Relaxed structures: In2Ga2AlAs5

Films of In2Ga2AlAs5 with (11-20) faces were cut to different thicknesses. Each has the bulk's composition, and bare surfaces. Indices refer to the conventional cell of the ordered crystal (R3m). The in-plane lattice was held at the bulk's, and all atoms relaxed.

The (11-20) surface of In2Ga2AlAs5 (R3m), 4.2 Å film, relaxed in PBE:
20
Lattice="17.3044 0 0 -1.0114 7.1751 0 0 0 15.0917" pbc="T T F"
As 1.713 3.96 6.122
As 4.889 7.03 6.081
As 9.159 2.825 6.328
As 16.14 1.157 6.368
As 12.134 5.562 6.359
Al -0.396 3.338 7.225
In 2.577 6.249 7.153
Ga 13.947 0.527 7.29
In 6.784 2.061 7.269
Ga 9.939 4.96 7.306
Ga 10.445 1.373 7.786
Ga 13.441 4.114 7.802
In 6.278 5.649 7.823
In 3.082 2.661 7.939
Al -0.902 6.925 7.867
As 12.64 1.974 8.733
As 15.634 4.745 8.724
As 8.653 6.413 8.764
As 2.219 0.373 8.969
As 5.395 3.443 9.011

The (11-20) surface of In2Ga2AlAs5 (R3m), 6.3 Å film, relaxed in PBE:
30
Lattice="17.3044 0 0 -1.0114 7.1751 0 0 0 17.1835" pbc="T T F"
As 1.805 3.804 6.134
As 5.126 6.765 6.114
As 9.398 2.602 6.338
As 16.252 1.052 6.368
As 12.306 5.411 6.357
In 2.59 6.258 6.73
In 6.829 2.048 6.787
Ga 13.926 0.551 6.982
Al -0.456 3.369 6.964
Ga 9.969 4.923 6.976
Al 17.039 0.157 8.592
As 2.225 0.408 8.592
Ga 10.129 1.688 8.592
As 12.642 1.973 8.592
In 2.692 3.031 8.592
As 5.384 3.385 8.592
Ga 13.108 4.484 8.592
As 15.625 4.806 8.592
In 5.963 5.996 8.592
As 8.675 6.336 8.592
Ga 13.926 0.551 10.201
Al -0.456 3.369 10.22
Ga 9.969 4.923 10.208
In 6.829 2.048 10.397
In 2.59 6.258 10.454
As 16.252 1.052 10.815
As 9.398 2.602 10.845
As 12.306 5.411 10.827
As 1.805 3.804 11.049
As 5.126 6.765 11.07

The (11-20) surface of In2Ga2AlAs5 (R3m), 8.4 Å film, relaxed in PBE:
40
Lattice="17.3044 0 0 -1.0114 7.1751 0 0 0 19.2752" pbc="T T F"
As 5.104 6.784 6.001
As 1.778 3.816 6.051
As 16.233 1.053 6.4
As 9.431 2.599 6.36
As 12.31 5.412 6.399
In 2.622 6.213 6.795
In 6.893 1.979 6.886
Ga 13.95 0.515 7.13
Al -0.408 3.336 7.063
Ga 10.013 4.884 7.117
In 2.822 2.94 8.362
In 6.041 5.894 8.355
Al 17.111 0.076 8.508
Ga 10.198 1.601 8.522
Ga 13.188 4.409 8.521
As 2.274 0.362 8.632
As 5.462 3.322 8.64
As 12.685 1.929 8.688
As 15.678 4.754 8.666
As 8.703 6.285 8.66
As 16.184 1.166 10.609
As 9.208 2.698 10.615
As 1.769 3.949 10.643
As 12.179 5.517 10.587
As 4.957 6.91 10.635
Ga 13.693 0.821 10.754
Al 16.606 3.663 10.767
Ga 9.692 5.189 10.753
In 6.547 2.306 10.92
In 2.316 6.528 10.914
Ga 13.445 4.103 12.145
Ga 10.519 1.296 12.158
Al -0.914 6.924 12.212
In 6.387 5.567 12.389
In 3.128 2.625 12.48
As 12.815 1.824 12.876
As 15.727 4.641 12.875
As 8.925 6.186 12.915
As 2.284 0.229 13.225
As 5.61 3.196 13.275
